Relaxed structures: Co2AuCu3Sn6

A uniaxial stress strained Co2AuCu3Sn6 along [11-20]. Positive strain is tensile. The atoms and the rest of the lattice relaxed, so that the only stress is the imposed one.

Co2AuCu3Sn6 (P312), +1.2% uniaxial strain along [11-20], relaxed in PBEsol (GPAW):
{"group": "C2", "cell": {"a": 7.111, "b": 12.1, "c": 5.117, "beta": 90.13}, "sites": [["Au", "2b", 0, 0.0003, 0.5], ["Co", "2a", 0, 0.0002, 0], ["Co", "2a", 0, 0.6668, 0], ["Cu", "2a", 0, 0.3329, 0], ["Cu", "2b", 0, 0.3334, 0.5], ["Cu", "2b", 0, 0.6663, 0.5], ["Sn", "4c", 0.1633, 0.8298, 0.2251], ["Sn", "4c", 0.1661, 0.5045, 0.2244], ["Sn", "4c", 0.1776, 0.1658, 0.2255]]}

Co2AuCu3Sn6 (P312), +2.4% uniaxial strain along [11-20], relaxed in PBEsol (GPAW):
{"group": "C2", "cell": {"a": 7.195, "b": 12.024, "c": 5.108, "beta": 90.27}, "sites": [["Au", "2b", 0, 0.0008, 0.5], ["Co", "2a", 0, 0.0003, 0], ["Co", "2a", 0, 0.667, 0], ["Cu", "2a", 0, 0.3324, 0], ["Cu", "2b", 0, 0.3335, 0.5], ["Cu", "2b", 0, 0.6658, 0.5], ["Sn", "4c", 0.1653, 0.8299, 0.2253], ["Sn", "4c", 0.1684, 0.5045, 0.2237], ["Sn", "4c", 0.1802, 0.1657, 0.226]]}

Co2AuCu3Sn6 (P312), +3.6% uniaxial strain along [11-20], relaxed in PBEsol (GPAW):
{"group": "C2", "cell": {"a": 7.28, "b": 11.935, "c": 5.102, "beta": 90.41}, "sites": [["Au", "2b", 0, 0.0015, 0.5], ["Co", "2a", 0, 0.0003, 0], ["Co", "2a", 0, 0.6673, 0], ["Cu", "2a", 0, 0.3319, 0], ["Cu", "2b", 0, 0.3337, 0.5], ["Cu", "2b", 0, 0.6651, 0.5], ["Sn", "4c", 0.1677, 0.83, 0.2264], ["Sn", "4c", 0.1709, 0.5044, 0.2228], ["Sn", "4c", 0.1831, 0.1657, 0.2266]]}

Co2AuCu3Sn6 (P312), +3.6% uniaxial strain along [11-20], other dimensions held, relaxed in PBEsol (GPAW):
{"group": "C2", "cell": {"a": 7.28, "b": 12.171, "c": 5.127, "beta": 90.0}, "sites": [["Au", "2b", 0, 0.9995, 0.5], ["Co", "2a", 0, 0.3333, 0], ["Co", "2a", 0, 0.9993, 0], ["Cu", "2a", 0, 0.6676, 0], ["Cu", "2b", 0, 0.3341, 0.5], ["Cu", "2b", 0, 0.6664, 0.5], ["Sn", "4c", 0.1635, 0.1699, 0.7771], ["Sn", "4c", 0.169, 0.4952, 0.7774], ["Sn", "4c", 0.18, 0.8348, 0.7748]]}
